Relaxed structures: CoNiSi2

Films of CoNiSi2 with (001) faces were cut to different thicknesses. Each has the bulk's composition, and bare surfaces. The in-plane lattice was held at the bulk's, and all atoms relaxed.

CoNiSi2 (P21), relaxed in PBEsol (VASP):
{"group": "P2_1", "cell": {"a": 4.413, "b": 4.421, "c": 4.423, "beta": 90.24}, "sites": [["Co", "2a", 0.1053, 0.3515, 0.8485], ["Ni", "2a", 0.401, 0.147, 0.3535], ["Si", "2a", 0.0918, 0.8464, 0.6578], ["Si", "2a", 0.4015, 0.655, 0.1515]]}

The (001) surface of CoNiSi2 (P21), 4.4 Å film, relaxed in PBEsol (VASP):
8
Lattice="4.4135 0 0 0 4.4204 0 0 0 16.1272" pbc="T T F"
Si 3.93 0.685 6.661
Ni 1.752 1.547 6.738
Si 1.759 3.749 7.181
Co 3.972 2.859 7.365
Co 0.481 0.649 8.762
Si 2.693 1.538 8.946
Ni 2.701 3.758 9.389
Si 0.523 2.896 9.466

The (001) surface of CoNiSi2 (P21), 13.3 Å film, relaxed in PBEsol (VASP):
24
Lattice="4.4135 0 0 0 4.4204 0 0 0 24.9725" pbc="T T F"
Si 3.941 0.71 6.571
Ni 1.71 1.56 6.654
Si 1.739 3.77 7.14
Co 3.927 2.884 7.442
Si 2.65 1.5 8.717
Co 0.472 0.628 8.794
Si 0.428 2.879 9.537
Ni 2.66 3.775 9.632
Ni 1.802 1.569 10.922
Si 4.042 0.671 10.974
Co 3.979 2.85 11.828
Si 1.81 3.727 11.806
Co 0.513 0.64 13.144
Si 2.681 1.517 13.167
Si 0.45 2.881 13.998
Ni 2.69 3.779 14.05
Ni 1.831 1.564 15.34
Si 4.063 0.668 15.436
Co 4.02 2.838 16.179
Si 1.842 3.71 16.255
Co 0.565 0.674 17.53
Si 2.752 1.56 17.832
Ni 2.781 3.771 18.318
Si 0.55 2.92 18.402
